Relaxed structures: MnAlGe

In MnAlGe, one Ge atom in 8 was replaced by Zn, Pb or Bi. All runs used one cell of 24 atoms, in which the atoms and the lattice relaxed.

Zn substituting for Ge in MnAlGe (P4/nmm), 1 in 8, spin-polarized, relaxed in r2SCAN:
{"group": "I4mm", "cell": {"a": 7.669, "c": 12.006}, "sites": [["Al", "2a", 0, 0, 0.1529], ["Al", "2a", 0, 0, 0.6476], ["Al", "4b", 0, 0.5, 0.1503], ["Al", "8c", 0.2413, 0.2413, 0.3497], ["Ge", "2a", 0, 0, 0.8571], ["Ge", "4b", 0, 0.5, 0.3599], ["Ge", "8c", 0.2489, 0.2489, 0.1404], ["Mn", "8d", 0, 0.2488, 0.9982], ["Mn", "8d", 0, 0.2533, 0.5019], ["Zn", "2a", 0, 0, 0.3612]]}

Zn substituting for Ge in MnAlGe (P4/nmm), 1 in 8, spin-polarized, relaxed in PBEsol:
{"group": "I4mm", "cell": {"a": 7.649, "c": 11.786}, "sites": [["Al", "2a", 0, 0, 0.1514], ["Al", "2a", 0, 0, 0.6449], ["Al", "4b", 0, 0.5, 0.1488], ["Al", "8c", 0.2412, 0.2412, 0.3515], ["Ge", "2a", 0, 0, 0.8587], ["Ge", "4b", 0, 0.5, 0.3631], ["Ge", "8c", 0.2488, 0.2488, 0.1374], ["Mn", "8d", 0, 0.2478, 0.998], ["Mn", "8d", 0, 0.2539, 0.5025], ["Zn", "2a", 0, 0, 0.3637]]}

Zn substituting for Ge in MnAlGe (P4/nmm), 1 in 8, spin-polarized, relaxed in r2SCAN+rVV10:
{"group": "I4mm", "cell": {"a": 7.644, "c": 11.982}, "sites": [["Al", "2a", 0, 0, 0.1532], ["Al", "2a", 0, 0, 0.6477], ["Al", "4b", 0, 0.5, 0.1504], ["Al", "8c", 0.2412, 0.2412, 0.3496], ["Ge", "2a", 0, 0, 0.8572], ["Ge", "4b", 0, 0.5, 0.36], ["Ge", "8c", 0.2489, 0.2489, 0.1403], ["Mn", "8d", 0, 0.2487, 0.9982], ["Mn", "8d", 0, 0.2531, 0.5019], ["Zn", "2a", 0, 0, 0.3612]]}

Zn substituting for Ge in MnAlGe (P4/nmm), 1 in 8, spin-polarized, relaxed in HSE06 (doubtful):
{"group": "I4mm", "cell": {"a": 8.118, "c": 12.077}, "sites": [["Al", "2a", 0, 0, 0.1566], ["Al", "2a", 0, 0, 0.6505], ["Al", "4b", 0, 0.5, 0.153], ["Al", "8c", 0.2423, 0.2423, 0.3468], ["Ge", "2a", 0, 0, 0.8584], ["Ge", "4b", 0, 0.5, 0.3605], ["Ge", "8c", 0.2496, 0.2496, 0.6397], ["Mn", "8d", 0, 0.2488, 0.9988], ["Mn", "8d", 0, 0.2517, 0.5009], ["Zn", "2a", 0, 0, 0.363]]}

Pb substituting for Ge in MnAlGe (P4/nmm), 1 in 8, spin-polarized, relaxed in r2SCAN:
{"group": "I4mm", "cell": {"a": 7.816, "c": 12.074}, "sites": [["Al", "2a", 0, 0, 0.1327], ["Al", "2a", 0, 0, 0.6473], ["Al", "4b", 0, 0.5, 0.152], ["Al", "8c", 0.2421, 0.2421, 0.8519], ["Ge", "2a", 0, 0, 0.8584], ["Ge", "4b", 0, 0.5, 0.3604], ["Ge", "8c", 0.2498, 0.2498, 0.642], ["Mn", "8d", 0, 0.2504, 0.0003], ["Mn", "8d", 0, 0.2582, 0.5033], ["Pb", "2a", 0, 0, 0.3473]]}

Pb substituting for Ge in MnAlGe (P4/nmm), 1 in 8, spin-polarized, relaxed in PBEsol:
{"group": "I4mm", "cell": {"a": 7.779, "c": 11.741}, "sites": [["Al", "2a", 0, 0, 0.1227], ["Al", "2a", 0, 0, 0.6464], ["Al", "4b", 0, 0.5, 0.1504], ["Al", "8c", 0.2423, 0.2423, 0.8557], ["Ge", "2a", 0, 0, 0.869], ["Ge", "4b", 0, 0.5, 0.3633], ["Ge", "8c", 0.2497, 0.2497, 0.6379], ["Mn", "8d", 0, 0.2556, 0.5029], ["Mn", "8d", 0, 0.2588, 0.0009], ["Pb", "2a", 0, 0, 0.3453]]}

Pb substituting for Ge in MnAlGe (P4/nmm), 1 in 8, spin-polarized, relaxed in r2SCAN+rVV10:
{"group": "I4mm", "cell": {"a": 7.789, "c": 12.052}, "sites": [["Al", "2a", 0, 0, 0.1325], ["Al", "2a", 0, 0, 0.6478], ["Al", "4b", 0, 0.5, 0.1521], ["Al", "8c", 0.2421, 0.2421, 0.8518], ["Ge", "2a", 0, 0, 0.859], ["Ge", "4b", 0, 0.5, 0.3603], ["Ge", "8c", 0.2499, 0.2499, 0.6419], ["Mn", "8d", 0, 0.2504, 0.0003], ["Mn", "8d", 0, 0.258, 0.5032], ["Pb", "2a", 0, 0, 0.3471]]}

Pb substituting for Ge in MnAlGe (P4/nmm), 1 in 8, spin-polarized, relaxed in HISS (doubtful):
{"group": "I4mm", "cell": {"a": 8.281, "c": 12.344}, "sites": [["Al", "2a", 0, 0, 0.1376], ["Al", "2a", 0, 0, 0.6549], ["Al", "4b", 0, 0.5, 0.1577], ["Al", "8c", 0.2425, 0.2425, 0.8451], ["Ge", "2a", 0, 0, 0.8593], ["Ge", "4b", 0, 0.5, 0.3601], ["Ge", "8c", 0.2493, 0.2493, 0.1417], ["Mn", "8d", 0, 0.2526, 0.0004], ["Mn", "8d", 0, 0.2549, 0.5038], ["Pb", "2a", 0, 0, 0.3488]]}

Pb substituting for Ge in MnAlGe (P4/nmm), 1 in 8, spin-polarized, relaxed in HSE06 (doubtful):
{"group": "I4mm", "cell": {"a": 8.197, "c": 12.254}, "sites": [["Al", "2a", 0, 0, 0.1345], ["Al", "2a", 0, 0, 0.6521], ["Al", "4b", 0, 0.5, 0.1552], ["Al", "8c", 0.242, 0.242, 0.8478], ["Ge", "2a", 0, 0, 0.8601], ["Ge", "4b", 0, 0.5, 0.3608], ["Ge", "8c", 0.25, 0.25, 0.1412], ["Mn", "8d", 0, 0.2532, 0.0008], ["Mn", "8d", 0, 0.2556, 0.5034], ["Pb", "2a", 0, 0, 0.3483]]}

Bi substituting for Ge in MnAlGe (P4/nmm), 1 in 8, spin-polarized, relaxed in r2SCAN:
{"group": "I4mm", "cell": {"a": 7.864, "c": 12.074}, "sites": [["Al", "2a", 0, 0, 0.1307], ["Al", "2a", 0, 0, 0.6467], ["Al", "4b", 0, 0.5, 0.1523], ["Al", "8c", 0.2396, 0.2396, 0.8517], ["Bi", "2a", 0, 0, 0.3497], ["Ge", "2a", 0, 0, 0.8582], ["Ge", "4b", 0, 0.5, 0.3601], ["Ge", "8c", 0.2498, 0.2498, 0.6419], ["Mn", "8d", 0, 0.2477, 0.0001], ["Mn", "8d", 0, 0.2625, 0.5037]]}

Bi substituting for Ge in MnAlGe (P4/nmm), 1 in 8, spin-polarized, relaxed in PBEsol:
{"group": "I4mm", "cell": {"a": 7.814, "c": 11.662}, "sites": [["Al", "2a", 0, 0, 0.1163], ["Al", "2a", 0, 0, 0.6475], ["Al", "4b", 0, 0.5, 0.1498], ["Al", "8c", 0.2393, 0.2393, 0.8565], ["Bi", "2a", 0, 0, 0.3458], ["Ge", "2a", 0, 0, 0.8725], ["Ge", "4b", 0, 0.5, 0.3638], ["Ge", "8c", 0.2499, 0.2499, 0.6374], ["Mn", "8d", 0, 0.2547, 0.5024], ["Mn", "8d", 0, 0.2606, 0.0014]]}

Bi substituting for Ge in MnAlGe (P4/nmm), 1 in 8, spin-polarized, relaxed in r2SCAN+rVV10:
{"group": "I4mm", "cell": {"a": 7.833, "c": 12.05}, "sites": [["Al", "2a", 0, 0, 0.1309], ["Al", "2a", 0, 0, 0.647], ["Al", "4b", 0, 0.5, 0.1524], ["Al", "8c", 0.2397, 0.2397, 0.8516], ["Bi", "2a", 0, 0, 0.3496], ["Ge", "2a", 0, 0, 0.8583], ["Ge", "4b", 0, 0.5, 0.3601], ["Ge", "8c", 0.2499, 0.2499, 0.6419], ["Mn", "8d", 0, 0.2478, 0.0001], ["Mn", "8d", 0, 0.2621, 0.5036]]}

Bi substituting for Ge in MnAlGe (P4/nmm), 1 in 8, spin-polarized, relaxed in HISS (doubtful):
{"group": "I4mm", "cell": {"a": 8.253, "c": 12.32}, "sites": [["Al", "2a", 0, 0, 0.1327], ["Al", "2a", 0, 0, 0.6546], ["Al", "4b", 0, 0.5, 0.1574], ["Al", "8c", 0.2385, 0.2385, 0.8452], ["Bi", "2a", 0, 0, 0.3485], ["Ge", "2a", 0, 0, 0.8606], ["Ge", "4b", 0, 0.5, 0.3603], ["Ge", "8c", 0.2491, 0.2491, 0.1414], ["Mn", "8d", 0, 0.2538, 0.0007], ["Mn", "8d", 0, 0.2564, 0.5047]]}

Bi substituting for Ge in MnAlGe (P4/nmm), 1 in 8, spin-polarized, relaxed in HSE06 (doubtful):
{"group": "I4mm", "cell": {"a": 8.208, "c": 12.317}, "sites": [["Al", "2a", 0, 0, 0.1311], ["Al", "2a", 0, 0, 0.6529], ["Al", "4b", 0, 0.5, 0.1558], ["Al", "8c", 0.2389, 0.2389, 0.847], ["Bi", "2a", 0, 0, 0.348], ["Ge", "2a", 0, 0, 0.8607], ["Ge", "4b", 0, 0.5, 0.3602], ["Ge", "8c", 0.2491, 0.2491, 0.1415], ["Mn", "8d", 0, 0.2545, 0.0007], ["Mn", "8d", 0, 0.2563, 0.5046]]}
